Relaxed structures: Cu2CdSiTe4

In Cu2CdSiTe4, one Cu atom in 8 was replaced by Sc, Zr or Rh. All runs used one cell of 32 atoms, in which the atoms and the lattice relaxed.

Sc substituting for Cu in Cu2CdSiTe4 (I-42m), 1 in 8, spin-polarized, relaxed in r2SCAN:
{"group": "I-4", "cell": {"a": 8.771, "c": 24.082}, "sites": [["Cd", "8g", 0.2412, 0.7489, 0.3788], ["Cu", "2a", 0, 0, 0], ["Cu", "2b", 0, 0, 0.5], ["Cu", "2c", 0, 0.5, 0.25], ["Cu", "4e", 0, 0, 0.2554], ["Cu", "4f", 0, 0.5, 0.5029], ["Sc", "2d", 0, 0.5, 0.75], ["Si", "8g", 0.2441, 0.2543, 0.3774], ["Te", "8g", 0.0155, 0.2316, 0.8127], ["Te", "8g", 0.0176, 0.2531, 0.3084], ["Te", "8g", 0.0182, 0.7468, 0.0548], ["Te", "8g", 0.0206, 0.7521, 0.5576]]}

Sc substituting for Cu in Cu2CdSiTe4 (I-42m), 1 in 8, spin-polarized, relaxed in PBEsol:
{"group": "I-4", "cell": {"a": 8.684, "c": 23.899}, "sites": [["Cd", "8g", 0.2415, 0.7493, 0.3788], ["Cu", "2a", 0, 0, 0], ["Cu", "2b", 0, 0, 0.5], ["Cu", "2c", 0, 0.5, 0.25], ["Cu", "4e", 0, 0, 0.256], ["Cu", "4f", 0, 0.5, 0.5029], ["Sc", "2d", 0, 0.5, 0.75], ["Si", "8g", 0.2448, 0.2546, 0.3772], ["Te", "8g", 0.0134, 0.2307, 0.8116], ["Te", "8g", 0.0161, 0.2536, 0.3078], ["Te", "8g", 0.0165, 0.7469, 0.0542], ["Te", "8g", 0.0195, 0.7521, 0.5569]]}

Zr substituting for Cu in Cu2CdSiTe4 (I-42m), 1 in 8, spin-polarized, relaxed in PBEsol (doubtful):
{"group": "I-4", "cell": {"a": 8.674, "c": 23.97}, "sites": [["Cd", "8g", 0.2394, 0.75, 0.379], ["Cu", "2a", 0, 0, 0], ["Cu", "2b", 0, 0, 0.5], ["Cu", "2c", 0, 0.5, 0.25], ["Cu", "4e", 0, 0, 0.2563], ["Cu", "4f", 0, 0.5, 0.5038], ["Si", "8g", 0.2438, 0.7455, 0.1225], ["Te", "8g", 0.011, 0.2317, 0.8112], ["Te", "8g", 0.0152, 0.7462, 0.0538], ["Te", "8g", 0.0177, 0.254, 0.308], ["Te", "8g", 0.0202, 0.7526, 0.5571], ["Zr", "2d", 0, 0.5, 0.75]]}

Rh substituting for Cu in Cu2CdSiTe4 (I-42m), 1 in 8, spin-polarized, relaxed in r2SCAN:
{"group": "I-4", "cell": {"a": 8.713, "c": 23.666}, "sites": [["Cd", "8g", 0.2487, 0.7509, 0.3752], ["Cu", "2a", 0, 0, 0], ["Cu", "2b", 0, 0, 0.5], ["Cu", "2c", 0, 0.5, 0.25], ["Cu", "4e", 0, 0, 0.2509], ["Cu", "4f", 0, 0.5, 0.5009], ["Rh", "2d", 0, 0.5, 0.75], ["Si", "8g", 0.2475, 0.7513, 0.1252], ["Te", "8g", 0.0176, 0.2473, 0.8068], ["Te", "8g", 0.019, 0.7493, 0.0572], ["Te", "8g", 0.0213, 0.2508, 0.3077], ["Te", "8g", 0.0219, 0.7502, 0.5582]]}

Rh substituting for Cu in Cu2CdSiTe4 (I-42m), 1 in 8, spin-polarized, relaxed in PBEsol (doubtful):
{"group": "I-4", "cell": {"a": 8.604, "c": 23.639}, "sites": [["Cd", "8g", 0.246, 0.749, 0.3755], ["Cu", "2a", 0, 0, 0], ["Cu", "2b", 0, 0, 0.5], ["Cu", "2c", 0, 0.5, 0.25], ["Cu", "4e", 0, 0, 0.2504], ["Cu", "4f", 0, 0.5, 0.5016], ["Rh", "2d", 0, 0.5, 0.75], ["Si", "8g", 0.2473, 0.2477, 0.8752], ["Te", "8g", 0.0135, 0.2492, 0.8066], ["Te", "8g", 0.0179, 0.7486, 0.0561], ["Te", "8g", 0.0193, 0.7506, 0.5578], ["Te", "8g", 0.0213, 0.2505, 0.307]]}
